Relaxed structures: Al2CuAgO4

In Al2CuAgO4, every Cu atom was replaced by Li, Cs or Au. Each began in the structure of Al2CuAgO4, and the atoms and the lattice relaxed within its symmetry.

Al2CuAgO4 (P-6m2), relaxed in r2SCAN+D4 (VASP):
{"group": "P-6m2", "cell": {"a": 2.852, "c": 11.757}, "sites": [["Ag", "1e", "2/3", "1/3", 0], ["Al", "2g", 0, 0, 0.2603], ["Cu", "1d", "1/3", "2/3", 0.5], ["O", "2h", "1/3", "2/3", 0.3418], ["O", "2i", "2/3", "1/3", 0.179]]}

Al2LiAgO4 (P-6m2), unstable to distortion according to a learned potential, relaxed in PBEsol (VASP):
{"group": "P-6m2", "cell": {"a": 2.877, "c": 11.573}, "sites": [["Ag", "1e", "2/3", "1/3", 0], ["Al", "2g", 0, 0, 0.2628], ["Li", "1d", "1/3", "2/3", 0.5], ["O", "2h", "1/3", "2/3", 0.3482], ["O", "2i", "2/3", "1/3", 0.1805]]}

Al2LiAgO4 (P-6m2), unstable to distortion according to a learned potential, relaxed in r2SCAN+D4 (VASP):
{"group": "P-6m2", "cell": {"a": 2.862, "c": 11.572}, "sites": [["Ag", "1e", "2/3", "1/3", 0], ["Al", "2g", 0, 0, 0.264], ["Li", "1d", "1/3", "2/3", 0.5], ["O", "2h", "1/3", "2/3", 0.3487], ["O", "2i", "2/3", "1/3", 0.1819]]}

Al2CsAgO4 (P-6m2), unstable to distortion according to a learned potential, relaxed in PBEsol (VASP):
{"group": "P-6m2", "cell": {"a": 3.025, "c": 13.124}, "sites": [["Ag", "1e", "2/3", "1/3", 0], ["Al", "2g", 0, 0, 0.2282], ["Cs", "1d", "1/3", "2/3", 0.5], ["O", "2h", "1/3", "2/3", 0.3], ["O", "2i", "2/3", "1/3", 0.1577]]}

Al2CsAgO4 (P-6m2), unstable to distortion according to a learned potential, relaxed in r2SCAN+D4 (VASP):
{"group": "P-6m2", "cell": {"a": 3.021, "c": 13.154}, "sites": [["Ag", "1e", "2/3", "1/3", 0], ["Al", "2g", 0, 0, 0.2285], ["Cs", "1d", "1/3", "2/3", 0.5], ["O", "2h", "1/3", "2/3", 0.3005], ["O", "2i", "2/3", "1/3", 0.1592]]}

Al2AgAuO4 (P-6m2), relaxed in PBEsol (VASP):
{"group": "P-6m2", "cell": {"a": 2.89, "c": 12.181}, "sites": [["Ag", "1e", "2/3", "1/3", 0], ["Al", "2g", 0, 0, 0.2498], ["Au", "1d", "1/3", "2/3", 0.5], ["O", "2h", "1/3", "2/3", 0.3277], ["O", "2i", "2/3", "1/3", 0.1714]]}

Al2AgAuO4 (P-6m2), relaxed in r2SCAN+D4 (VASP):
{"group": "P-6m2", "cell": {"a": 2.879, "c": 12.216}, "sites": [["Ag", "1e", "2/3", "1/3", 0], ["Al", "2g", 0, 0, 0.25], ["Au", "1d", "1/3", "2/3", 0.5], ["O", "2h", "1/3", "2/3", 0.3271], ["O", "2i", "2/3", "1/3", 0.1721]]}
